Relaxed structures: K4PtNiH4

Films of K4PtNiH4 with (110) faces were cut to different thicknesses. Each has the bulk's composition, and bare surfaces. The in-plane lattice was held at the bulk's, and all atoms relaxed.

The (110) surface of K4PtNiH4 (P4/mmm), 5.7 Å film, relaxed in PBEsol (VASP):
20
Lattice="11.9774 0 0 0 5.6912 0 0 0 15.8457" pbc="T T F"
K 1.694 0 6.437
K 10.283 0 6.437
K 4.316 2.846 6.452
K 7.661 2.846 6.452
H 4.326 0 6.613
Pt 5.989 0 6.646
H 7.652 0 6.613
H 1.563 2.846 6.724
H 10.414 2.846 6.724
Ni 0 2.846 6.792
Ni 0 0 9.054
H 1.563 0 9.121
H 10.414 0 9.121
H 4.326 2.846 9.233
Pt 5.989 2.846 9.2
H 7.652 2.846 9.233
K 4.316 0 9.394
K 7.661 0 9.394
K 1.694 2.846 9.409
K 10.283 2.846 9.409

The (110) surface of K4PtNiH4 (P4/mmm), 8.5 Å film, relaxed in PBEsol (VASP):
30
Lattice="11.9774 0 0 0 5.6912 0 0 0 18.6914" pbc="T T F"
K 1.679 0 6.53
H 4.325 0 6.506
Pt 5.989 0 6.534
H 7.653 0 6.506
K 10.299 0 6.53
K 4.325 2.846 6.472
K 7.652 2.846 6.472
Ni 0 2.846 6.647
H 1.563 2.846 6.611
H 10.414 2.846 6.611
Ni 0 0 9.346
H 1.566 0 9.346
K 4.394 0 9.346
K 7.584 0 9.346
H 10.411 0 9.346
K 1.615 2.846 9.346
H 4.323 2.846 9.346
Pt 5.989 2.846 9.346
H 7.655 2.846 9.346
K 10.362 2.846 9.346
Ni 0 2.846 12.045
H 1.563 2.846 12.08
H 10.414 2.846 12.08
K 1.679 0 12.161
H 4.325 0 12.185
Pt 5.989 0 12.158
H 7.653 0 12.185
K 10.299 0 12.161
K 4.325 2.846 12.219
K 7.652 2.846 12.219

The (110) surface of K4PtNiH4 (P4/mmm), 11.4 Å film, relaxed in PBEsol (VASP):
40
Lattice="11.9774 0 0 0 5.6912 0 0 0 21.537" pbc="T T F"
K 4.314 2.846 6.446
K 7.664 2.846 6.446
K 1.689 0 6.526
H 4.325 0 6.535
H 7.652 0 6.535
K 10.289 0 6.526
Pt 5.989 0 6.563
Ni 0 2.846 6.723
H 1.562 2.846 6.681
H 10.415 2.846 6.681
Ni 0 0 9.252
H 1.565 0 9.283
H 10.412 0 9.283
H 4.323 2.846 9.266
Pt 5.989 2.846 9.255
H 7.655 2.846 9.266
K 4.394 0 9.371
K 7.583 0 9.371
K 1.616 2.846 9.41
K 10.361 2.846 9.41
K 1.616 0 12.127
K 10.361 0 12.127
K 4.394 2.846 12.166
K 7.583 2.846 12.166
H 4.323 0 12.271
Pt 5.989 0 12.282
H 7.655 0 12.271
Ni 0 2.846 12.285
H 1.565 2.846 12.254
H 10.412 2.846 12.254
Ni 0 0 14.814
H 1.562 0 14.856
H 10.415 0 14.856
K 1.689 2.846 15.011
H 4.325 2.846 15.002
Pt 5.989 2.846 14.974
H 7.652 2.846 15.002
K 10.289 2.846 15.011
K 4.314 0 15.091
K 7.664 0 15.091
